Relaxed structures from a DFT study of Cl on N's site in BN (P63/mmc)

They can include metastable forms and reference structures, such as a clean host or a free molecule. Learned potentials proposed many of the starting structures, and made any amorphous part.

A periodic cell (B48ClN47, charge +1, net moment 1 μB), relaxed in HSE06:
96
Lattice="3.7508 -6.4965 6.5286 -7.5016 0 6.5286 -5.001 -8.662 0" pbc="T T T"
B -4.971 -7.253 1.31
N -3.717 -7.979 1.379
B -3.72 -9.422 1.496
B -2.47 -7.254 1.51
N -2.475 -5.81 1.544
B -3.721 -5.084 1.472
N 0.029 -1.477 1.536
B -1.221 -0.758 1.483
B -1.223 -5.087 1.63
N -3.722 -3.645 1.569
N -1.223 -3.644 1.628
B -2.471 -2.92 1.596
B 0.027 -2.921 1.617
N -2.47 -1.476 1.577
Cl -4.964 -7.182 3.894
B -3.774 -12.268 4.9
N -2.519 -11.552 4.898
N -1.263 -9.385 4.945
B -3.616 -8.019 4.85
N -0.006 -7.213 4.936
B -0.013 -5.77 4.919
B -5.023 -5.598 4.854
N 1.227 -5.045 4.869
B -5.03 -1.431 4.934
N -5.026 -11.541 4.962
B -2.499 -10.126 4.957
N -8.781 -9.378 4.996
N -3.765 -9.399 4.979
B -8.802 -7.937 5.003
B -1.229 -7.948 4.982
N -2.486 -7.212 4.993
B -7.549 -5.772 5.032
B -2.502 -5.759 4.972
N -6.291 -5.032 4.977
N -3.757 -5.025 5
N -1.269 -5.046 4.955
B -6.286 -3.573 4.97
B -3.77 -3.57 5.014
B -1.272 -3.601 4.98
N -5.027 -2.875 4.971
N -2.521 -2.878 5.007
B -7.541 -10.105 5.059
B -5.037 -10.111 5.055
N -6.285 -9.397 5.195
N -7.558 -7.209 5.17
B -6.402 -7.997 5.437
N -2.474 -14.473 7.9
N -1.223 -12.3 7.882
B -3.723 -13.751 8.017
B -2.473 -11.58 8.006
N -3.72 -12.307 8.069
N -9.976 -10.141 8.145
N -2.471 -10.14 8.113
B -1.22 -9.417 8.121
B 0.031 -7.253 8.127
N 0.031 -5.809 8.12
N -6.221 -12.307 8.2
B -7.473 -11.585 8.226
B -4.971 -11.585 8.172
N -7.476 -10.142 8.244
N -4.972 -10.142 8.222
B -8.726 -9.42 8.191
B -3.722 -9.419 8.191
N -8.729 -7.976 8.179
N -3.722 -7.976 8.216
N -1.22 -7.975 8.162
B -7.479 -7.253 8.238
B -4.974 -7.254 8.238
B -2.471 -7.253 8.196
N -7.476 -5.809 8.222
N -4.975 -5.811 8.227
N -2.471 -5.81 8.2
B -6.224 -5.087 8.223
B -3.723 -5.089 8.22
B -1.219 -5.088 8.178
N -6.225 -3.643 8.189
N -3.723 -3.645 8.213
B -4.973 -2.923 8.188
B -6.224 -9.422 8.261
N -6.229 -7.977 8.28
B -7.529 -14.433 11.375
N -8.775 -13.711 11.358
N -6.281 -13.71 11.408
B -8.769 -12.273 11.388
B -6.278 -12.269 11.417
N -7.522 -11.546 11.392
B -7.513 -10.108 11.425
B -5.024 -10.101 11.434
N -6.269 -9.381 11.418
B -6.261 -7.939 11.418
B -3.775 -7.928 11.402
N -5.021 -7.211 11.383
N -2.524 -7.213 11.394
B -5.024 -5.77 11.374
N -5.027 -11.546 11.458
N -3.778 -9.371 11.452

A periodic cell (B48ClN47), relaxed in HSE06:
96
Lattice="3.7508 -6.4965 6.5286 -7.5016 0 6.5286 -5.001 -8.662 0" pbc="T T T"
B -3.747 -9.388 1.533
N -6.256 -7.944 1.506
N -3.744 -7.944 1.505
B -5 -7.222 1.53
N -5.002 -5.777 1.546
N -2.505 -1.448 1.541
N 0.002 -1.45 1.526
B -1.252 -0.727 1.515
B -2.492 -7.221 1.568
N -2.495 -5.777 1.568
B -3.75 -5.057 1.559
B -1.243 -5.059 1.638
N -3.753 -3.612 1.581
N -1.248 -3.615 1.59
B -2.501 -2.892 1.563
B 0.003 -2.893 1.602
B -6.066 -7.989 4.389
B -3.903 -8.007 4.408
N -7.37 -7.223 4.547
N -6.208 -9.414 4.581
N -3.764 -9.433 4.614
N -2.6 -7.244 4.559
B -4.991 -10.174 4.661
B -7.466 -10.104 4.709
B -1.317 -7.953 4.742
B -8.657 -7.927 4.711
B -7.455 -5.786 4.734
B -2.518 -5.807 4.72
N -4.995 -11.599 4.823
B -2.506 -10.128 4.769
N -8.705 -9.37 4.759
N -1.263 -9.397 4.799
N -1.263 -5.088 4.823
N -6.234 -5.015 4.828
N -3.738 -5.028 4.791
B -6.235 -3.571 4.844
B -3.732 -3.582 4.781
B -1.25 -3.642 4.812
N -4.978 -2.86 4.844
N -2.48 -2.886 4.769
B -3.74 -12.304 4.895
N -2.493 -11.57 4.882
N -0.041 -7.245 4.883
B -0.009 -5.803 4.891
B -4.967 -1.417 4.853
N 1.251 -5.081 4.959
B -4.985 -5.629 5.059
Cl -4.975 -7.026 6.213
B -3.757 -13.716 8.076
N -3.755 -12.27 8.109
B -2.502 -11.55 8.125
N -9.997 -10.11 8.115
B -0.007 -7.222 8.124
N -0.009 -5.778 8.112
N -6.254 -12.274 8.184
B -7.501 -11.551 8.22
B -5.003 -11.549 8.183
N -7.498 -10.106 8.225
N -2.505 -10.106 8.216
B -8.747 -9.386 8.171
B -1.253 -9.387 8.181
N -8.742 -7.942 8.173
N -1.257 -7.943 8.217
B -1.258 -5.058 8.202
N -6.249 -3.612 8.243
B -4.998 -2.889 8.216
N -5.001 -10.105 8.297
N -7.494 -5.777 8.312
N -2.508 -5.778 8.344
N -3.751 -3.612 8.275
B -6.252 -9.384 8.361
B -3.75 -9.385 8.365
B -7.499 -7.223 8.353
B -2.502 -7.223 8.385
B -6.248 -5.048 8.422
B -3.755 -5.05 8.444
N -6.259 -7.947 8.537
N -3.743 -7.949 8.554
B -5.002 -7.215 8.617
N -5.003 -5.753 8.649
B -7.455 -14.43 11.449
N -6.184 -13.716 11.366
B -8.735 -12.282 11.448
B -6.218 -12.275 11.382
N -7.481 -11.558 11.421
N -4.962 -11.56 11.362
B -7.502 -10.113 11.409
B -4.983 -10.111 11.432
N -3.738 -9.372 11.44
N -8.723 -13.723 11.492
N -6.246 -9.397 11.458
B -6.268 -7.952 11.466
B -3.738 -7.93 11.475
N -5.003 -7.227 11.51
N -2.474 -7.209 11.456
B -4.986 -5.784 11.501

A periodic cell (B48ClN47, charge -1, net moment 1 μB), relaxed in HSE06:
96
Lattice="3.7508 -6.4965 6.5286 -7.5016 0 6.5286 -5.001 -8.662 0" pbc="T T T"
N -6.254 -7.952 1.523
N -3.745 -7.954 1.538
B -4.999 -7.228 1.528
N -5.001 -5.783 1.481
N -2.49 -5.787 1.546
B -3.747 -5.064 1.514
N -3.751 -3.616 1.5
B -2.498 -2.9 1.545
N -2.503 -1.455 1.547
B -3.747 -9.398 1.596
B -2.494 -7.231 1.585
N -1.244 -3.624 1.612
N 0.004 -1.461 1.583
B -1.248 -0.734 1.552
B -1.24 -5.07 1.664
B 0.007 -2.905 1.671
N -6.271 -4.98 4.358
N -3.71 -5.009 4.356
B -3.72 -3.588 4.536
B -7.439 -5.776 4.634
B -2.545 -5.808 4.647
B -4.996 -5.608 4.639
B -6.249 -3.568 4.578
N -4.977 -2.862 4.633
B -4.989 -10.206 4.731
B -7.45 -10.112 4.714
N -3.77 -9.462 4.711
N -6.191 -9.436 4.658
B -5.951 -7.989 4.689
B -4.002 -8.015 4.716
N -7.314 -7.223 4.735
N -2.471 -2.895 4.692
N -4.995 -11.634 4.849
B -2.517 -10.148 4.836
N -8.691 -9.375 4.792
B -8.611 -7.927 4.82
N -2.655 -7.254 4.76
N -1.274 -5.107 4.815
B -1.253 -3.665 4.784
B -4.956 -1.429 4.797
B -3.742 -12.331 4.94
N -2.494 -11.596 4.928
N -1.276 -9.41 4.878
B -1.359 -7.961 4.862
N -0.06 -7.257 4.94
B -0.023 -5.817 4.937
N 1.248 -5.105 5.015
Cl -5.003 -6.134 6.326
B -3.754 -13.725 8.075
N -3.757 -12.28 8.061
B -5.004 -11.558 8.144
B -2.502 -11.555 8.05
N -2.508 -10.106 8.072
B -1.255 -9.39 8.076
B -0.005 -7.228 8.115
N -0.008 -5.785 8.132
N -6.256 -12.284 8.204
N -9.998 -10.123 8.182
N -7.501 -10.119 8.233
N -5.003 -10.113 8.213
B -8.749 -9.397 8.206
B -3.753 -9.386 8.229
N -8.744 -7.952 8.201
N -1.258 -7.946 8.152
B -1.259 -5.066 8.238
B -7.506 -11.565 8.266
B -6.25 -9.39 8.298
B -2.505 -7.229 8.334
B -5 -2.902 8.316
N -3.75 -7.954 8.437
B -7.497 -7.231 8.358
N -7.497 -5.786 8.383
N -2.504 -5.786 8.402
N -6.249 -3.627 8.355
N -3.753 -3.626 8.384
N -6.252 -7.955 8.469
B -6.243 -5.069 8.529
B -3.758 -5.068 8.546
B -5 -7.227 8.592
N -5.001 -5.78 8.821
N -4.962 -11.562 11.321
N -3.743 -9.371 11.335
N -6.163 -13.725 11.429
B -6.208 -12.282 11.416
B -7.509 -10.122 11.444
B -4.985 -10.117 11.369
B -7.439 -14.442 11.488
N -8.715 -13.74 11.544
B -8.732 -12.298 11.498
N -7.479 -11.57 11.457
N -6.252 -9.405 11.453
B -6.281 -7.963 11.493
B -3.737 -7.939 11.456
N -5.007 -7.244 11.543
N -2.466 -7.221 11.453
B -4.984 -5.803 11.542

A periodic cell (B48ClN47, charge -2), relaxed in HSE06:
96
Lattice="3.7508 -6.4965 6.5286 -7.5016 0 6.5286 -5.001 -8.662 0" pbc="T T T"
N -3.76 -7.947 1.302
B -5.013 -7.216 1.261
N -2.503 -5.78 1.268
B -3.768 -5.062 1.258
B -3.756 -9.378 1.497
B -1.258 -5.065 1.462
N -1.255 -3.62 1.527
B -2.503 -2.903 1.523
N -0.003 -1.448 1.541
B -1.25 -0.728 1.528
B 0.003 -2.898 1.572
N -2.498 -1.457 1.597
Cl -4.105 -6.021 3.599
B -6.342 -7.891 4.726
B -3.739 -12.245 4.823
N -2.505 -11.506 4.814
N -6.267 -9.351 4.774
B -8.836 -8.021 4.844
N -7.628 -7.291 4.85
N 1.271 -5.046 4.811
N -4.972 -11.493 4.862
B -7.498 -10.12 4.869
B -4.991 -10.023 4.893
N -8.788 -9.464 4.887
B 0.029 -5.767 4.931
B -2.521 -10.04 4.956
N -1.246 -9.362 4.974
N 0.033 -7.217 4.978
B -5.181 -6.678 4.95
B -7.536 -5.854 4.964
B -1.205 -3.582 4.977
N -2.463 -2.888 5.009
B -5.01 -1.571 4.972
N -3.759 -9.257 5.068
N -1.189 -5.027 5.054
B -6.186 -3.838 5.119
B -1.225 -7.915 5.15
N -6.236 -5.302 5.16
N -4.964 -3.017 5.196
B -3.736 -7.772 5.391
B -3.648 -3.638 5.449
N -2.407 -7.18 5.5
B -2.393 -5.698 5.548
N -3.429 -4.886 6.13
N -1.281 -12.27 7.607
B -3.717 -5.039 7.681
B -2.508 -11.558 7.885
B -10.009 -7.223 7.886
N -2.504 -14.443 7.96
N -3.758 -12.279 8.025
N -0.004 -10.118 7.959
B -3.754 -13.723 8.063
B -5.012 -11.558 8.144
N -2.502 -10.12 8.058
B -1.25 -9.398 8.094
N -8.765 -7.937 8.065
B -7.508 -7.219 8.113
B -5.003 -7.2 8.13
N -7.516 -5.781 8.108
N -5.009 -5.782 8.052
B -6.239 -5.071 8.091
N -6.257 -3.614 8.136
N -6.257 -12.277 8.207
B -7.524 -11.551 8.229
N -10.015 -10.092 8.166
N -7.509 -10.097 8.233
N -5.008 -10.111 8.17
B -8.762 -9.379 8.16
B -6.258 -9.38 8.201
B -3.753 -9.388 8.156
N -3.752 -7.952 8.206
N -6.26 -7.941 8.175
B -2.494 -7.219 8.235
B 0.003 -7.233 8.204
N -2.482 -5.798 8.226
N 0.01 -5.788 8.208
B -1.259 -5.073 8.228
N -3.762 -3.586 8.201
B -4.996 -2.888 8.183
N -1.239 -7.966 8.26
B -7.538 -14.504 11.326
N -6.311 -13.768 11.342
N -8.767 -13.741 11.302
B -8.771 -12.276 11.31
B -6.281 -12.314 11.343
N -7.518 -11.562 11.318
B -4.997 -5.808 11.32
N -5.029 -11.604 11.405
B -4.989 -10.169 11.426
B -7.507 -10.113 11.396
N -6.24 -9.415 11.406
B -6.237 -7.968 11.417
B -3.734 -8.048 11.414
N -4.979 -7.272 11.369
N -2.503 -7.308 11.401
N -3.706 -9.51 11.484

A periodic cell (B48ClN47, charge +2), relaxed in DD-RSH-CAM:
96
Lattice="3.7508 -6.4965 6.5286 -7.5016 0 6.5286 -5.001 -8.662 0" pbc="T T T"
B -3.751 -9.386 1.624
N -6.252 -7.94 1.627
N -3.751 -7.94 1.639
B -5.001 -7.219 1.616
B -2.5 -7.218 1.636
N -5.001 -5.776 1.634
N -2.5 -5.775 1.633
B -3.75 -5.052 1.617
B -1.25 -5.052 1.637
N -3.751 -3.61 1.618
N -1.25 -3.611 1.618
B -2.5 -2.887 1.607
B 0 -2.888 1.626
N -2.501 -1.444 1.609
N 0 -1.444 1.622
B -1.25 -0.723 1.607
N -4.995 -11.553 4.847
B -2.446 -10.156 4.839
B -7.54 -10.132 4.778
B -4.998 -10.139 4.837
N -8.764 -9.382 4.796
N -6.271 -9.418 4.811
N -3.72 -9.434 4.842
B -1.178 -7.956 4.846
B -8.822 -7.947 4.807
N -7.56 -7.21 4.823
N -2.44 -7.215 4.847
B -7.54 -5.75 4.848
B -2.468 -5.756 4.845
N -6.286 -5.001 4.831
N -3.73 -5.014 4.82
B -3.744 -3.559 4.784
B -1.245 -3.609 4.828
B -6.278 -3.541 4.817
N -5.005 -2.873 4.803
N -2.498 -2.886 4.785
B -5.016 -1.432 4.823
B -3.738 -12.283 4.872
N -2.486 -11.569 4.867
N -1.229 -9.392 4.854
B -6.498 -8.07 4.899
B -3.495 -8.085 4.919
N 0.028 -7.216 4.877
B 0.019 -5.775 4.879
B -5.011 -5.492 4.907
N -1.242 -5.051 4.853
N 1.256 -5.053 4.896
Cl -4.999 -7.218 5.601
B -3.752 -13.714 8.141
B 0.001 -7.218 8.144
N -0.001 -5.774 8.146
N -6.252 -12.271 8.157
N -3.751 -12.271 8.158
B -5.002 -11.551 8.167
B -2.502 -11.55 8.158
B -7.501 -11.55 8.175
N -10.002 -10.106 8.168
N -7.502 -10.105 8.186
N -5.001 -10.105 8.202
N -2.5 -10.106 8.181
B -8.752 -9.385 8.182
B -6.253 -9.388 8.235
B -3.749 -9.388 8.23
B -1.249 -9.384 8.163
N -8.752 -7.94 8.193
N -1.25 -7.941 8.168
B -7.505 -7.218 8.238
B -2.495 -7.217 8.225
N -7.5 -5.775 8.207
N -2.501 -5.775 8.195
B -1.25 -5.051 8.162
B -6.252 -5.05 8.236
B -3.747 -5.049 8.233
N -6.252 -3.61 8.183
N -3.751 -3.609 8.184
B -5.001 -2.887 8.18
N -6.251 -7.941 8.28
N -3.75 -7.941 8.272
B -5 -7.219 8.335
N -5 -5.776 8.278
B -7.519 -14.439 11.406
N -8.752 -13.718 11.433
N -6.277 -13.711 11.38
B -8.739 -12.286 11.417
B -6.263 -12.27 11.4
N -7.498 -11.552 11.417
N -5.009 -11.541 11.395
B -7.482 -10.116 11.412
B -5.007 -10.091 11.407
N -6.247 -9.38 11.423
N -3.764 -9.36 11.389
B -6.229 -7.939 11.425
B -3.755 -7.92 11.411
N -4.995 -7.21 11.435
N -2.502 -7.214 11.397
B -4.997 -5.773 11.434

A periodic cell (B48ClN47, charge +1, net moment 1 μB), relaxed in DD-RSH-CAM:
96
Lattice="3.7508 -6.4965 6.5286 -7.5016 0 6.5286 -5.001 -8.662 0" pbc="T T T"
B -4.971 -7.253 1.339
N -3.718 -7.978 1.408
B -3.72 -9.421 1.511
B -2.47 -7.254 1.522
B -3.721 -5.084 1.486
N 0.028 -1.477 1.547
B -1.222 -0.757 1.498
N -2.475 -5.81 1.552
B -1.223 -5.087 1.623
N -3.722 -3.644 1.568
N -1.222 -3.644 1.619
B -2.471 -2.92 1.591
B 0.028 -2.921 1.613
N -2.471 -1.477 1.575
Cl -4.96 -7.18 3.922
B -3.596 -8.033 4.835
B -5.023 -5.575 4.838
B -3.773 -12.269 4.913
N -2.518 -11.555 4.913
N -1.261 -9.387 4.944
N -0.005 -7.213 4.935
B -0.012 -5.77 4.922
N -1.268 -5.047 4.948
N 1.228 -5.045 4.885
B -5.033 -1.429 4.938
N -5.026 -11.543 4.964
B -7.543 -10.106 5.04
B -5.04 -10.113 5.046
B -2.495 -10.131 4.959
N -8.785 -9.379 4.989
N -3.761 -9.405 4.974
B -8.805 -7.937 4.996
B -1.224 -7.949 4.974
N -2.481 -7.212 4.975
B -7.551 -5.775 5.024
B -2.499 -5.758 4.957
N -6.293 -5.027 4.97
N -3.754 -5.02 4.983
B -6.29 -3.569 4.968
B -3.769 -3.566 5
B -1.272 -3.601 4.973
N -5.029 -2.873 4.966
N -2.521 -2.878 4.993
N -7.563 -7.212 5.149
N -6.29 -9.401 5.17
B -6.411 -8.003 5.435
N -2.472 -14.472 7.929
N -1.222 -12.301 7.91
B -3.722 -13.75 8.032
B -2.472 -11.581 8.021
N -3.719 -12.307 8.08
N -9.976 -10.14 8.144
N -2.472 -10.141 8.112
B -1.22 -9.417 8.118
B 0.03 -7.252 8.124
N 0.032 -5.809 8.119
N -6.221 -12.307 8.19
B -7.473 -11.585 8.212
B -4.971 -11.585 8.166
N -7.475 -10.142 8.229
N -4.972 -10.142 8.208
B -8.725 -9.42 8.183
B -6.224 -9.422 8.249
B -3.722 -9.419 8.182
N -8.728 -7.976 8.172
N -3.724 -7.976 8.202
N -1.221 -7.975 8.152
B -7.477 -7.254 8.23
B -4.976 -7.255 8.23
B -2.472 -7.253 8.186
N -7.476 -5.81 8.207
N -4.974 -5.811 8.216
N -2.471 -5.81 8.19
B -6.224 -5.088 8.21
B -3.723 -5.089 8.209
B -1.219 -5.088 8.172
N -6.224 -3.644 8.18
N -3.723 -3.645 8.203
B -4.973 -2.922 8.181
N -6.229 -7.978 8.277
B -7.531 -14.433 11.396
N -8.776 -13.712 11.382
N -6.285 -13.71 11.423
B -8.768 -12.275 11.406
B -6.279 -12.269 11.429
N -7.523 -11.548 11.409
B -7.511 -10.109 11.433
B -5.024 -10.101 11.44
N -6.268 -9.381 11.426
B -6.26 -7.939 11.427
B -3.777 -7.926 11.417
N -5.022 -7.21 11.4
N -2.527 -7.211 11.412
B -5.024 -5.769 11.395
N -5.027 -11.546 11.462
N -3.78 -9.368 11.456

A periodic cell (B48ClN47), relaxed in DD-RSH-CAM:
96
Lattice="3.7508 -6.4965 6.5286 -7.5016 0 6.5286 -5.001 -8.662 0" pbc="T T T"
N -6.256 -7.944 1.518
N -3.745 -7.945 1.523
B -5 -7.222 1.545
N 0.001 -1.449 1.543
B -1.252 -0.726 1.53
B -3.747 -9.389 1.552
B -2.494 -7.223 1.583
N -5.002 -5.777 1.559
N -2.494 -5.778 1.584
B -3.75 -5.058 1.572
B -1.243 -5.058 1.647
N -3.754 -3.613 1.591
N -1.247 -3.614 1.601
B -2.501 -2.892 1.575
B 0.004 -2.892 1.615
N -2.505 -1.449 1.554
B -6.077 -8 4.387
B -3.888 -8.013 4.405
N -6.21 -9.419 4.599
N -3.761 -9.433 4.625
N -7.373 -7.222 4.554
N -2.591 -7.246 4.566
B -4.989 -10.173 4.673
B -7.469 -10.104 4.719
B -1.31 -7.957 4.745
B -8.657 -7.93 4.717
B -7.457 -5.784 4.732
B -2.52 -5.807 4.72
N -4.996 -11.598 4.818
B -2.505 -10.132 4.776
N -8.71 -9.372 4.761
N -1.262 -9.401 4.8
N -1.264 -5.09 4.815
N -6.235 -5.009 4.813
N -3.737 -5.021 4.784
B -6.24 -3.567 4.828
B -3.729 -3.577 4.775
B -1.248 -3.645 4.808
N -4.98 -2.862 4.828
N -2.477 -2.885 4.768
B -4.971 -1.419 4.842
B -3.742 -12.305 4.885
N -2.493 -11.573 4.876
N -0.038 -7.241 4.87
B -0.006 -5.8 4.877
N 1.255 -5.081 4.94
B -4.985 -5.609 5.05
Cl -4.99 -7.004 6.205
B -3.756 -13.718 8.09
N -3.754 -12.272 8.123
B -2.501 -11.551 8.134
N -9.997 -10.11 8.135
B -0.006 -7.222 8.135
N -0.009 -5.778 8.127
N -6.253 -12.274 8.199
B -7.502 -11.552 8.231
B -5.002 -11.548 8.192
N -7.498 -10.108 8.236
N -2.504 -10.107 8.216
B -8.747 -9.385 8.185
B -1.253 -9.385 8.182
N -8.743 -7.941 8.19
N -1.257 -7.941 8.219
B -1.258 -5.057 8.21
B -4.999 -2.889 8.226
N -5.002 -10.104 8.294
B -3.75 -9.383 8.349
B -7.496 -7.224 8.348
N -7.495 -5.779 8.312
N -2.507 -5.779 8.34
N -6.249 -3.614 8.25
N -3.752 -3.613 8.285
B -6.252 -9.383 8.353
B -2.505 -7.225 8.371
B -6.247 -5.051 8.417
B -3.755 -5.051 8.439
N -6.256 -7.948 8.521
N -3.747 -7.949 8.532
B -5.002 -7.213 8.6
N -5.002 -5.753 8.642
B -7.456 -14.43 11.435
N -6.184 -13.718 11.363
B -8.735 -12.284 11.44
B -6.219 -12.277 11.378
N -7.481 -11.56 11.417
N -4.964 -11.56 11.355
B -7.5 -10.115 11.403
B -4.985 -10.112 11.416
N -6.246 -9.396 11.443
N -3.741 -9.37 11.418
N -2.476 -7.208 11.439
N -8.723 -13.724 11.477
B -6.268 -7.952 11.451
B -3.74 -7.929 11.457
N -5.003 -7.228 11.49
B -4.985 -5.787 11.482

A periodic cell (B48ClN47, charge -1, net moment 1 μB), relaxed in DD-RSH-CAM:
96
Lattice="3.7508 -6.4965 6.5286 -7.5016 0 6.5286 -5.001 -8.662 0" pbc="T T T"
N -6.253 -7.952 1.53
B -5 -7.226 1.546
N -5.001 -5.781 1.5
B -3.747 -5.064 1.536
N -3.752 -3.616 1.522
B -3.748 -9.396 1.606
N -3.746 -7.953 1.55
B -2.496 -7.231 1.599
N -2.49 -5.787 1.564
N -1.246 -3.624 1.621
B -2.499 -2.899 1.561
N -2.502 -1.454 1.557
N 0.004 -1.462 1.592
B -1.248 -0.733 1.562
B -1.239 -5.07 1.668
B 0.007 -2.906 1.671
N -6.271 -4.971 4.372
N -3.708 -5.001 4.368
B -3.718 -3.584 4.549
B -7.437 -5.772 4.634
B -2.546 -5.808 4.643
B -4.995 -5.594 4.642
B -6.249 -3.563 4.587
N -4.977 -2.858 4.639
B -4.988 -10.207 4.739
B -7.452 -10.113 4.721
N -3.766 -9.469 4.72
N -6.194 -9.441 4.668
B -5.96 -7.999 4.683
B -3.994 -8.026 4.713
N -2.652 -7.256 4.749
N -7.32 -7.221 4.727
N -2.47 -2.894 4.697
N -4.995 -11.635 4.838
B -2.514 -10.153 4.837
N -8.693 -9.375 4.788
B -8.614 -7.927 4.811
N -1.272 -5.108 4.802
B -1.253 -3.667 4.779
B -4.959 -1.426 4.791
B -3.742 -12.332 4.923
N -2.492 -11.599 4.919
N -1.275 -9.411 4.876
B -1.356 -7.961 4.853
N -0.056 -7.259 4.922
B -0.022 -5.819 4.917
N 1.248 -5.105 4.99
Cl -5.001 -6.166 6.326
B -3.753 -13.725 8.089
N -3.756 -12.28 8.078
B -2.502 -11.555 8.072
N -2.507 -10.106 8.094
B -1.254 -9.389 8.095
B -0.005 -7.227 8.124
N -0.007 -5.784 8.137
N -6.256 -12.284 8.212
B -5.004 -11.558 8.158
N -10 -10.123 8.194
N -7.501 -10.118 8.243
N -5.002 -10.114 8.224
B -8.75 -9.397 8.215
B -3.753 -9.384 8.235
N -8.746 -7.952 8.21
N -1.258 -7.945 8.161
B -1.26 -5.066 8.236
B -7.506 -11.565 8.267
B -6.25 -9.39 8.299
B -2.506 -7.228 8.327
N -6.248 -3.628 8.347
B -5 -2.904 8.31
N -3.751 -7.952 8.429
B -7.497 -7.232 8.351
N -7.495 -5.787 8.373
N -2.507 -5.784 8.388
N -3.752 -3.627 8.376
N -6.251 -7.955 8.458
B -6.242 -5.069 8.522
B -3.76 -5.069 8.539
B -5 -7.228 8.587
N -5.002 -5.781 8.811
N -4.962 -11.56 11.321
N -3.745 -9.367 11.328
N -6.165 -13.722 11.417
B -6.208 -12.28 11.408
B -7.51 -10.123 11.437
B -4.986 -10.115 11.364
N -6.253 -9.405 11.443
B -3.74 -7.937 11.439
N -2.47 -7.218 11.433
B -7.439 -14.441 11.469
N -8.715 -13.742 11.523
B -8.731 -12.301 11.484
N -7.481 -11.57 11.451
B -6.278 -7.962 11.476
N -5.006 -7.241 11.52
B -4.985 -5.802 11.518

A periodic cell (B48ClN47, charge -2), relaxed in DD-RSH-CAM:
96
Lattice="3.7508 -6.4965 6.5286 -7.5016 0 6.5286 -5.001 -8.662 0" pbc="T T T"
N -3.76 -7.948 1.309
B -5.012 -7.215 1.27
N -2.505 -5.779 1.284
B -3.769 -5.061 1.258
B -3.757 -9.379 1.492
B -1.259 -5.066 1.466
N -1.255 -3.62 1.525
B -2.504 -2.903 1.522
N -0.003 -1.45 1.538
B -1.25 -0.729 1.529
B 0.003 -2.9 1.562
N -2.498 -1.458 1.589
Cl -4.126 -6.036 3.595
B -3.735 -12.244 4.845
N -2.502 -11.508 4.832
N -6.269 -9.353 4.808
B -6.351 -7.894 4.763
N 1.275 -5.045 4.831
N -4.969 -11.492 4.886
B -7.499 -10.121 4.891
B -4.99 -10.022 4.92
N -8.79 -9.463 4.899
B -8.84 -8.02 4.86
N -7.635 -7.291 4.868
B 0.033 -5.764 4.942
B -2.515 -10.043 4.97
N -1.242 -9.361 4.979
N 0.036 -7.215 4.978
B -5.183 -6.683 4.961
B -7.546 -5.853 4.977
B -1.202 -3.58 4.992
N -2.462 -2.887 5.022
B -5.01 -1.57 4.979
N -3.753 -9.264 5.086
B -1.221 -7.913 5.148
N -1.185 -5.026 5.062
B -6.189 -3.836 5.125
N -6.251 -5.298 5.175
N -4.964 -3.016 5.191
B -3.724 -7.777 5.395
B -3.649 -3.64 5.443
N -2.4 -7.179 5.49
B -2.388 -5.699 5.543
N -3.434 -4.893 6.107
N -1.28 -12.27 7.605
B -3.717 -5.038 7.654
B -2.505 -11.559 7.885
B -10.012 -7.222 7.895
N -2.502 -14.442 7.969
N -3.755 -12.279 8.026
N -2.502 -10.12 8.049
N -0.004 -10.119 7.96
N -5.01 -5.783 8.034
B -3.753 -13.723 8.062
B -5.01 -11.558 8.133
N -10.015 -10.093 8.149
B -8.762 -9.379 8.144
B -3.752 -9.388 8.14
B -1.25 -9.397 8.083
N -8.767 -7.937 8.062
B -7.51 -7.22 8.103
B -5.003 -7.199 8.11
N -7.516 -5.782 8.1
B -6.239 -5.072 8.073
N -6.256 -3.614 8.118
N -6.256 -12.276 8.186
B -7.522 -11.549 8.204
N -7.509 -10.095 8.213
N -5.007 -10.111 8.158
B -6.258 -9.379 8.184
N -3.751 -7.951 8.179
N -1.239 -7.965 8.234
N -6.261 -7.94 8.159
B -2.493 -7.218 8.207
B 0.002 -7.233 8.187
N -2.48 -5.798 8.197
N 0.01 -5.788 8.193
B -1.259 -5.072 8.208
N -3.76 -3.582 8.169
B -4.996 -2.888 8.159
B -7.537 -14.503 11.342
N -8.765 -13.741 11.32
B -8.768 -12.277 11.33
N -7.518 -11.56 11.331
B -4.994 -5.807 11.337
N -6.313 -13.768 11.354
B -6.285 -12.314 11.354
N -5.036 -11.602 11.413
B -4.991 -10.166 11.431
B -7.506 -10.111 11.403
N -6.24 -9.412 11.41
B -6.235 -7.965 11.423
B -3.733 -8.047 11.422
N -4.977 -7.271 11.38
N -2.503 -7.307 11.411
N -3.708 -9.509 11.487
